Relaxed structures: CsMoTeO6

Films of CsMoTeO6 with (11-20) faces were cut to different thicknesses. Each has the bulk's composition, and bare surfaces. Indices refer to the conventional cell of the ordered crystal (P312). The in-plane lattice was held at the bulk's, and all atoms relaxed.

CsMoTeO6 (P312), relaxed in PBEsol:
{"group": "P312", "cell": {"a": 5.36, "c": 6.519}, "sites": [["Cs", "1a", 0, 0, 0], ["Mo", "1d", "1/3", "2/3", 0.5], ["O", "6l", 0.0086, 0.4229, 0.6748], ["Te", "1f", "2/3", "1/3", 0.5]]}

The (11-20) surface of CsMoTeO6 (P312), 5.4 Å film, relaxed in r2SCAN:
18
Lattice="6.6121 0 0 0 9.259 0 0 0 17.9933" pbc="T T F"
O 4.917 2.4 6.719
Cs 0.405 4.693 6.764
O 4.837 6.683 6.758
O 3.027 0.079 7.169
Mo 4.07 1.517 7.895
Te 3.977 7.746 7.925
O 2.388 2.439 8.228
O 2.242 6.834 8.311
O 5.156 0.016 8.443
O 1.456 4.645 9.55
O 4.371 2.205 9.682
O 4.224 7.068 9.765
Te 2.635 3.116 10.068
Mo 2.542 6.146 10.099
O 3.586 4.709 10.824
Cs 6.208 0.063 11.23
O 1.775 2.054 11.235
O 1.695 7.029 11.274

The (11-20) surface of CsMoTeO6 (P312), 5.4 Å film, relaxed in PBEsol:
18
Lattice="6.5187 0 0 0 9.2834 0 0 0 17.9933" pbc="T T F"
O 4.848 6.717 6.725
O 4.875 2.423 6.773
Cs 0.4 4.685 6.775
O 2.992 0.103 7.159
Mo 4.014 1.517 7.928
Te 3.956 7.762 7.9
O 2.335 2.43 8.235
O 2.212 6.82 8.274
O 5.114 0.035 8.468
O 1.404 4.676 9.525
O 4.307 2.179 9.719
O 4.184 7.072 9.759
Te 2.563 3.121 10.093
Mo 2.504 6.158 10.065
O 3.526 4.744 10.834
Cs 6.118 0.044 11.218
O 1.643 7.065 11.221
O 1.67 2.075 11.268

The (11-20) surface of CsMoTeO6 (P312), 8.0 Å film, relaxed in r2SCAN:
27
Lattice="6.6121 0 0 0 9.259 0 0 0 20.6731" pbc="T T F"
O 4.286 2.431 6.169
O 2.333 6.875 6.388
O 4.311 9.021 6.937
Mo 3.845 1.58 7.569
Cs 0.123 4.672 7.586
Te 3.018 7.832 7.733
O 2.299 0.239 8.264
O 2.609 2.786 8.344
O 5.065 1.835 8.797
O 4.361 6.989 8.852
O 1.977 6.893 9.201
O 4.472 4.566 9.972
Te 3.306 3.064 10.337
Mo 3.306 6.148 10.337
Cs 0 8.977 10.337
O 2.14 4.566 10.701
O 4.636 6.893 11.473
O 2.251 6.989 11.821
O 1.547 1.835 11.876
O 4.003 2.786 12.33
O 4.313 0.239 12.409
Te 3.594 7.832 12.94
Mo 2.767 1.58 13.104
Cs 6.489 4.672 13.087
O 2.301 9.021 13.736
O 4.279 6.875 14.285
O 2.326 2.431 14.504

The (11-20) surface of CsMoTeO6 (P312), 8.0 Å film, relaxed in PBEsol:
27
Lattice="6.5187 0 0 0 9.2834 0 0 0 20.6731" pbc="T T F"
O 4.107 2.492 6.274
O 2.35 6.811 6.34
O 4.231 9.089 6.967
Mo 3.649 1.564 7.624
Cs 0.095 4.681 7.59
Te 2.935 7.83 7.7
O 2.095 0.21 8.129
O 2.379 2.706 8.435
O 4.808 1.826 8.941
O 4.302 7.074 8.89
O 1.903 6.885 9.188
O 4.397 4.648 9.885
Te 3.259 3.104 10.337
Mo 3.259 6.199 10.337
Cs 0 9.033 10.337
O 2.122 4.648 10.788
O 4.615 6.885 11.485
O 1.71 1.826 11.732
O 2.217 7.074 11.784
O 4.14 2.706 12.238
O 4.424 0.21 12.544
Mo 2.869 1.564 13.049
Te 3.583 7.83 12.973
Cs 6.424 4.681 13.084
O 2.288 9.089 13.706
O 4.169 6.811 14.333
O 2.411 2.492 14.399

The (11-20) surface of CsMoTeO6 (P312), 10.7 Å film, relaxed in r2SCAN:
36
Lattice="6.6121 0 0 0 9.259 0 0 0 23.3529" pbc="T T F"
O 3.509 2.64 6.473
O 5.3 6.812 6.564
Te 3.833 7.546 7.277
O 1.747 0.629 7.386
O 4.407 0.102 7.519
Cs 6.344 4.249 7.622
Mo 3.132 1.58 7.749
O 2.05 2.775 8.941
O 4.183 7.107 9.146
O 1.661 6.403 9.16
O 4.289 1.87 9.381
O 4.099 4.61 9.668
Cs 6.61 9.213 10.019
Mo 2.939 6.152 10.277
Te 3.228 3.074 10.437
O 2.183 4.582 11.123
O 2.13 7.521 11.426
O 2.308 1.835 11.531
O 4.304 6.464 11.822
O 4.482 2.892 11.927
O 4.429 9.212 12.23
Te 3.384 7.704 12.916
Mo 3.673 1.522 13.076
Cs 0.002 4.584 13.334
O 2.513 9.24 13.685
O 2.323 6.5 13.972
O 4.951 1.774 14.193
O 2.429 2.478 14.207
O 4.563 7.405 14.412
Mo 3.48 6.209 15.604
Cs 0.268 8.878 15.731
O 2.205 4.731 15.834
O 4.866 5.258 15.967
Te 2.779 2.917 16.076
O 1.312 2.182 16.789
O 3.103 7.27 16.88

The (11-20) surface of CsMoTeO6 (P312), 10.7 Å film, relaxed in PBEsol:
36
Lattice="6.5187 0 0 0 9.2834 0 0 0 23.3529" pbc="T T F"
O 3.563 2.602 6.445
O 5.106 6.761 6.505
Te 3.75 7.59 7.346
O 1.802 0.584 7.393
O 4.452 0.1 7.563
Cs 6.286 4.337 7.622
Mo 3.173 1.572 7.747
O 2.072 2.791 8.889
O 1.72 6.449 9.093
O 4.235 7.112 9.195
O 4.31 1.881 9.387
O 4.129 4.637 9.705
Cs 0.036 9.267 10.038
Mo 2.948 6.169 10.278
Te 3.217 3.087 10.426
O 2.141 4.604 11.081
O 2.087 7.531 11.391
O 2.261 1.835 11.498
O 4.258 6.476 11.855
O 4.431 2.889 11.962
O 4.378 9.245 12.272
Te 3.302 7.729 12.926
Mo 3.57 1.527 13.075
Cs 6.483 4.625 13.315
O 2.389 9.278 13.648
O 2.209 6.523 13.966
O 2.284 2.47 14.158
O 4.798 1.807 14.26
O 4.446 7.433 14.464
Mo 3.346 6.214 15.606
Cs 0.233 8.979 15.731
O 2.067 4.742 15.79
Te 2.769 2.948 16.007
O 4.717 5.226 15.96
O 1.413 2.119 16.848
O 2.956 7.243 16.908
